Relaxed structures: NiSi

In NiSi at 1.5 GPa, every Ni atom was replaced by Pd or Pt. Each began in the structure of NiSi, and the atoms and the lattice relaxed at 1.5 GPa within its symmetry.

PdSi (Pnma), at 1.5 GPa, relaxed in PBEsol (VASP):
{"group": "Pnma", "cell": {"a": 5.53, "b": 3.434, "c": 6.074}, "sites": [["Pd", "4c", 0.0059, 0.25, 0.8107], ["Si", "4c", 0.1757, 0.25, 0.4261]]}

PtSi (Pnma), at 1.5 GPa, relaxed in PBEsol (VASP):
{"group": "Pnma", "cell": {"a": 5.57, "b": 3.598, "c": 5.9}, "sites": [["Pt", "4c", 0.0013, 0.75, 0.1916], ["Si", "4c", 0.177, 0.25, 0.4158]]}
